Magnetic moments of Fe2GaO4 (Imma)

The starting structure is Materials Project mp-1225246.

Method
VASP relaxed the atoms and the lattice in PBE+U, with PBE PAW potentials (O, Fe_pv, Ga_d), a 520 eV cutoff, Gaussian smearing of 0.05 eV, U = 5.3 eV on Fe d and 5×5×5 k-points along the computed cell's own vectors. r2SCAN was run once at that geometry, with no U, from the same starting spins. The spins are collinear and spin–orbit coupling is left out, so no moment has an orbital part. An atom's moment is the part within a sphere round it, so the atoms' moments needn't add up to the cell's. In a test, such moments on V to Ni lay typically 0.2 to 0.4 μB from measured ordered moments. In a test, a search of spin orders like the one below ended with antiparallel spins for three in four known antiferromagnets, and with parallel ones for seven in eight ferromagnets.

Computing times, on virtual CPUs of a shared server
Method | k-points | Work | Runs | Total CPU time
PBE+U (VASP) | 5×5×5 | 1 cell of 14 atoms, relaxed | 8 | 4 h
r2SCAN (VASP) | 5×5×5 | 1 cell of 14 atoms, fixed geometry | 1 | 2 h
A total includes any relaxation, mostly from another method's geometry, and further runs for band edges, spin states, other properties or references, whose cells and meshes can differ.

The PBE+U formation energy is against the pure elements, each relaxed by the same method but with no U on Fe. It includes the fitted corrections of Wang et al. (2021) that the Materials Project uses: −0.687 eV for each O and −2.256 eV for each Fe. In a test on known compounds, such values lay typically 0.05 eV per atom from measured enthalpies, and over 0.18 in one case of ten. It doesn't show whether the crystal is stable against other compounds.

Structure
The crystal is orthorhombic, Imma (No. 74), with a = 5.951 Å, b = 6.037 Å, c = 8.593 Å. These and the sites are of the conventional cell, and the computed one has 14 atoms.

Element | Site | Position | Spin moment in PBE+U (μB) | Spin moment in r2SCAN (μB)
O | 8h | 0, 0.0038, 0.2651 | 0.09 | 0.02
O | 8i | 0.2320, 1/4, 0.5005 | 0.09 | 0.05
Fe | 4c | 1/4, 1/4, 1/4 | −3.66 | −3.74
Fe | 4e | 0, 3/4, 0.1335 | 4.21 | 3.86
Ga | 4b | 0, 0, 1/2 | 0.03 | 0.03

Results
Net spin moment of the 14-atom cell: PBE+U gives 2.00 μB, r2SCAN gives 0.76 μB
Formation energy: PBE+U gives −1.837 eV/atom
Volume: PBE+U gives 11.03 Å³ per atom

In PBE+U the state given has antiparallel spins that don't cancel, and a gap at the computed k-points. Its spins started with sizes of 5 μB on Fe. The crystal was first relaxed from a start with parallel spins, and two other patterns of signs were then tried at that geometry. The lower lay 107 meV per atom of Fe below the first state, so it was relaxed in its turn and is the one given. The first had parallel spins, with a net moment of 18.00 μB for this cell. An order that wasn't tried may lie lower. The relaxation kept the symmetry of the atoms and their starting spins. Any distortions of under 0.02 Å were then averaged out. r2SCAN reached another spin state than PBE+U did.